Crystal record: TaMnNiRh5 (Pmmm)

This crystal was derived from TaFeRh6 (P4/mmm) by replacing Fe by Mn, then replacing 16.7% of the Rh by Ni in an ordered pattern.

How was it computed?
VASP relaxed the cell in r2SCAN, with PBE PAW potentials (Mn_pv, Ni, Rh_pv, Ta_pv), a 500 eV cutoff, Gaussian smearing of 0.1 eV. That geometry also served for PBEsol+SOC (VASP). A copy was also relaxed with PBEsol (VASP).

Computing times, on virtual CPUs of a shared Intel Xeon server
Method | k-points | One run
r2SCAN (VASP) | 7×7×9 | not given
PBEsol (VASP) | 7×7×9 | not given
PBEsol+SOC (VASP) | 7×7×9 | not given
r2SCAN+rVV10 (VASP) | 7×7×9 | not given
PBEsol+DMFT (w2dynamics) | 10×6×6 | 13 min on 16 CPUs
One run is the wall time to compute the 8-atom cell from scratch, at fixed geometry with those k-points, plus any analysis of its bands, orbitals and charges, which differs between methods. DMFT's k-points and times are for primitive cells, which can have fewer atoms, and one run covers its bands and all the iterations of its loop.

r2SCAN tends to overstate a metal's moments. The formation energy's elemental references include antiferromagnetic fcc Mn. The density of states is a broadened average over interpolated bands, and can be 20% or more from the value at the Fermi level itself. The spins were started parallel, and another order may lie lower.

Where are the atoms?
The crystal is orthorhombic (Pmmm). Its primitive cell in JSON:
{"lattice_angstrom": [[5.4654, 0.0, 0.0], [0.0, 5.4162, 0.0], [0.0, 0.0, 3.7355]], "species": ["Mn", "Ni", "Rh", "Rh", "Rh", "Rh", "Rh", "Ta"], "fractional": [[0.5, 0.5, 0.0], [0.0, 0.5, 0.0], [0.5, 0.0, 0.0], [0.2467, 0.2561, 0.5], [0.7533, 0.7439, 0.5], [0.7533, 0.2561, 0.5], [0.2467, 0.7439, 0.5], [0.0, 0.0, 0.0]]}

What is known of its stability?
At 0 K, the machine-learned potential MACE-MPA-0 finds no imaginary vibration in a supercell of 64 atoms.

What does the calculation predict?
Property | r2SCAN | PBEsol | PBEsol+SOC
Formation energy (eV/atom) | −0.398 | −0.320 | n/a
Spin moment per atom (μB) | 0.50 | 0.39 | 0.41
Volume per atom (Å³) | 13.82 | 13.43 | n/a
Density of states within 0.4 eV of E_F (states/eV per atom) | 0.88 | 0.96 | 1.01

It has no band gap in r2SCAN, and the states at the Fermi level are mainly Rh d. Dynamical mean-field theory (PBEsol+DMFT in w2dynamics; U = 6 eV and J = 0.76 eV on Mn d; U = 8.5 eV and J = 0.93 eV on Ni d; U = 4.5 eV and J = 0.67 eV on Rh d) describes the paramagnet at 600 K. Such results depend on U and J. The paramagnet is a metal whose carriers scatter off the localised d electrons of Mn, so no mass enhancement is given. It has unscreened d moments of up to 3.7 μB.